Crystal record: Al3Cu2Ni (Imma)

Al3Cu2Ni was derived from AlCu (P6/mmm) by replacing 33.3% of the Cu by Ni in an ordered pattern.

We optimised the atoms and lattice with plane-wave PBEsol in our DFT code, keeping the symmetry. For comparison we relaxed it with the machine-learned potential SevenNet-0 and BEEF-vdW (VASP).

Computing times, on virtual CPUs of a shared AMD EPYC server
Method | k-points | One run
PBEsol (our DFT code) | 7×7×7 | 76 s on 1 CPU
BEEF-vdW (VASP) | 7×7×7 | not given
r2SCAN (our DFT code) | 7×7×7 | 60 s on 1 CPU
SevenNet-0 | n/a | under 1 s on 1 CPU
One run is the wall time to compute the 12-atom cell from scratch, at fixed geometry with those k-points, plus any analysis of its bands, orbitals and charges, which differs between methods.

The properties listed below are for a state with no moment on Ni. BEEF-vdW is a GGA with nonlocal correlation for dispersion forces, fitted with surface chemistry in mind. The density of states is a broadened average over interpolated bands, and can be 20% or more from the value at the Fermi level itself.

Formation energy (eV/atom): PBEsol gives −0.294, SevenNet-0 gives −0.301, BEEF-vdW gives −0.238
Volume per atom (Å³): PBEsol gives 14.38, SevenNet-0 gives 14.97, BEEF-vdW gives 15.07
Bulk modulus (GPa): PBEsol gives 125
Density of states within 0.4 eV of E_F (states/eV per atom): PBEsol gives 0.29, BEEF-vdW gives 0.31

It has no band gap in PBEsol. The force field EAM disagrees on the volume per atom, giving 16.56 Å³.

At 0 K, PBEsol finds no imaginary vibration at the zone centre, though SevenNet-0 finds it unstable, with imaginary vibration at the zone centre (down to 69i cm⁻¹). Its PBEsol energy of mixing from AlCu and AlNi in the P6/mmm structure is −16 meV/atom.

The crystal is orthorhombic (Imma). Its primitive cell in extended XYZ format, in Å:
12
Lattice="4.3187 -2.4934 0 -4.2768 -2.4208 -4.0865 4.2768 2.4208 -4.0865" pbc="T T T"
Al 0.073 -0.042 0
Al 4.246 -2.451 -4.087
Al 2.893 0.025 -6.13
Al 2.893 0.025 -2.043
Al 1.425 -2.518 -2.043
Al 1.425 -2.518 -6.13
Ni -2.138 -1.21 -4.087
Ni 4.298 -0.036 -4.087
Cu 2.138 1.21 -4.087
Cu 0.021 -2.457 -4.087
Cu 2.207 -1.274 0
Cu 2.111 -1.219 -4.087